Relaxed structures: CeCr4Mn3O12

One point defect at a time was put into CeCr4Mn3O12: Mn vacancy; Cr-on-Mn antisite. The perfect cell has 40 atoms. Its lattice was held, and the atoms relaxed.

A neutral Mn vacancy in CeCr4Mn3O12 (Im-3), 40-atom cell, spin-polarized, not the ground state, relaxed in PBEsol:
{"group": "Pmmm", "cell": {"a": 7.33, "b": 7.33, "c": 7.33}, "sites": [["Ce", "1a", 0, 0, 0], ["Ce", "1h", 0.5, 0.5, 0.5], ["Cr", "8A", 0.252, 0.2484, 0.2439], ["Mn", "1c", 0, 0, 0.5], ["Mn", "1d", 0.5, 0, 0.5], ["Mn", "1e", 0, 0.5, 0], ["Mn", "1f", 0.5, 0.5, 0], ["Mn", "1g", 0, 0.5, 0.5], ["O", "4u", 0, 0.3127, 0.1824], ["O", "4v", 0.5, 0.1984, 0.3263], ["O", "4w", 0.1755, 0, 0.3069], ["O", "4x", 0.3271, 0.5, 0.194], ["O", "4y", 0.2782, 0.1807, 0], ["O", "4z", 0.1966, 0.3243, 0.5]]}

A neutral Cr-on-Mn antisite in CeCr4Mn3O12 (Im-3), 40-atom cell, spin-polarized, not the ground state, relaxed in PBEsol:
{"group": "Pmmm", "cell": {"a": 7.33, "b": 7.33, "c": 7.33}, "sites": [["Ce", "1a", 0, 0, 0], ["Ce", "1h", 0.5, 0.5, 0.5], ["Cr", "8A", 0.2498, 0.2502, 0.2492], ["Cr", "1b", 0.5, 0, 0], ["Mn", "1c", 0, 0, 0.5], ["Mn", "1d", 0.5, 0, 0.5], ["Mn", "1e", 0, 0.5, 0], ["Mn", "1f", 0.5, 0.5, 0], ["Mn", "1g", 0, 0.5, 0.5], ["O", "4u", 0, 0.3071, 0.1754], ["O", "4v", 0.5, 0.1953, 0.3257], ["O", "4w", 0.1748, 0, 0.306], ["O", "4x", 0.3253, 0.5, 0.194], ["O", "4y", 0.3024, 0.1771, 0], ["O", "4z", 0.1938, 0.325, 0.5]]}
